Relaxed structures: ZrMoSe3Te

Shear strain was applied to ZrMoSe3Te between [1-100] and [0001]. The strain is the decrease of the right angle between them, in hundredths of a radian. Indices refer to the conventional cell of the ordered crystal (P3m1). Only the atoms relaxed in the strained cells.

ZrMoSe3Te (P3m1), relaxed in BEEF-vdW (VASP):
{"group": "P3m1", "cell": {"a": 3.592, "c": 13.865}, "sites": [["Mo", "1c", "2/3", "1/3", 0.2583], ["Se", "1a", 0, 0, 0.3715], ["Se", "1c", "2/3", "1/3", 0.6233], ["Se", "1c", "2/3", "1/3", 0.8726], ["Te", "1a", 0, 0, 0.1266], ["Zr", "1a", 0, 0, 0.7476]]}

ZrMoSe3Te (P3m1), +1.5% shear strain between [1-100] and [0001], relaxed in r2SCAN+rVV10 (our DFT code):
{"group": "Cm", "cell": {"a": 6.172, "b": 3.563, "c": 13.214, "beta": 90.86}, "sites": [["Mo", "2a", 0.3347, 0, 0.2616], ["Se", "2a", 0.0049, 0, 0.3788], ["Se", "2a", 0.3291, 0, 0.6156], ["Se", "2a", 0.3353, 0, 0.8745], ["Te", "2a", 0.4972, 0.5, 0.1249], ["Zr", "2a", 0.4988, 0.5, 0.7446]]}

ZrMoSe3Te (P3m1), +1.5% shear strain between [1-100] and [0001], relaxed in rVV10 (our DFT code):
{"group": "Cm", "cell": {"a": 6.255, "b": 3.612, "c": 13.192, "beta": 90.86}, "sites": [["Mo", "2a", 0.3352, 0, 0.262], ["Se", "2a", 0.0054, 0, 0.3811], ["Se", "2a", 0.3288, 0, 0.6136], ["Se", "2a", 0.3347, 0, 0.8765], ["Te", "2a", 0.4976, 0.5, 0.1222], ["Zr", "2a", 0.4983, 0.5, 0.7446]]}

ZrMoSe3Te (P3m1), +1.5% shear strain between [1-100] and [0001], relaxed in BEEF-vdW (VASP):
{"group": "Cm", "cell": {"a": 6.222, "b": 3.592, "c": 13.87, "beta": 90.86}, "sites": [["Mo", "2a", 0.3363, 0, 0.2591], ["Se", "2a", 0.0067, 0, 0.3722], ["Se", "2a", 0.3269, 0, 0.6227], ["Se", "2a", 0.3342, 0, 0.8719], ["Te", "2a", 0.4987, 0.5, 0.1274], ["Zr", "2a", 0.4972, 0.5, 0.7469]]}

ZrMoSe3Te (P3m1), +3% shear strain between [1-100] and [0001], relaxed in r2SCAN+rVV10 (our DFT code):
{"group": "Cm", "cell": {"a": 6.173, "b": 3.563, "c": 13.215, "beta": 91.72}, "sites": [["Mo", "2a", 0.335, 0, 0.2616], ["Se", "2a", 0.0087, 0, 0.3788], ["Se", "2a", 0.326, 0, 0.6156], ["Se", "2a", 0.3384, 0, 0.8745], ["Te", "2a", 0.4932, 0.5, 0.1249], ["Zr", "2a", 0.4987, 0.5, 0.7446]]}

ZrMoSe3Te (P3m1), +3% shear strain between [1-100] and [0001], relaxed in rVV10 (our DFT code):
{"group": "Cm", "cell": {"a": 6.256, "b": 3.612, "c": 13.193, "beta": 91.72}, "sites": [["Mo", "2a", 0.336, 0, 0.2619], ["Se", "2a", 0.0097, 0, 0.3811], ["Se", "2a", 0.3254, 0, 0.6136], ["Se", "2a", 0.3371, 0, 0.8766], ["Te", "2a", 0.4942, 0.5, 0.1222], ["Zr", "2a", 0.4976, 0.5, 0.7446]]}

ZrMoSe3Te (P3m1), +3% shear strain between [1-100] and [0001], relaxed in BEEF-vdW (VASP):
{"group": "Cm", "cell": {"a": 6.222, "b": 3.592, "c": 13.871, "beta": 91.72}, "sites": [["Mo", "2a", 0.3385, 0, 0.259], ["Se", "2a", 0.0125, 0, 0.3722], ["Se", "2a", 0.3214, 0, 0.6227], ["Se", "2a", 0.3358, 0, 0.8719], ["Te", "2a", 0.4965, 0.5, 0.1273], ["Zr", "2a", 0.4952, 0.5, 0.7469]]}

ZrMoSe3Te (P3m1), +4.5% shear strain between [1-100] and [0001], relaxed in r2SCAN+rVV10 (our DFT code):
{"group": "Cm", "cell": {"a": 6.173, "b": 3.563, "c": 13.217, "beta": 92.58}, "sites": [["Mo", "2a", 0.3341, 0, 0.2617], ["Se", "2a", 0.0114, 0, 0.3788], ["Se", "2a", 0.3239, 0, 0.6155], ["Se", "2a", 0.3428, 0, 0.8746], ["Te", "2a", 0.4882, 0.5, 0.1249], ["Zr", "2a", 0.4997, 0.5, 0.7446]]}

ZrMoSe3Te (P3m1), +4.5% shear strain between [1-100] and [0001], relaxed in rVV10 (our DFT code):
{"group": "Cm", "cell": {"a": 6.257, "b": 3.612, "c": 13.195, "beta": 92.58}, "sites": [["Mo", "2a", 0.3357, 0, 0.2619], ["Se", "2a", 0.013, 0, 0.3811], ["Se", "2a", 0.323, 0, 0.6136], ["Se", "2a", 0.3406, 0, 0.8766], ["Te", "2a", 0.4897, 0.5, 0.1222], ["Zr", "2a", 0.498, 0.5, 0.7446]]}

ZrMoSe3Te (P3m1), +4.5% shear strain between [1-100] and [0001], relaxed in BEEF-vdW (VASP):
{"group": "Cm", "cell": {"a": 6.223, "b": 3.592, "c": 13.873, "beta": 92.58}, "sites": [["Mo", "2a", 0.3409, 0, 0.2589], ["Se", "2a", 0.0187, 0, 0.3721], ["Se", "2a", 0.3157, 0, 0.6227], ["Se", "2a", 0.3371, 0, 0.8721], ["Te", "2a", 0.4947, 0.5, 0.1272], ["Zr", "2a", 0.4929, 0.5, 0.747]]}
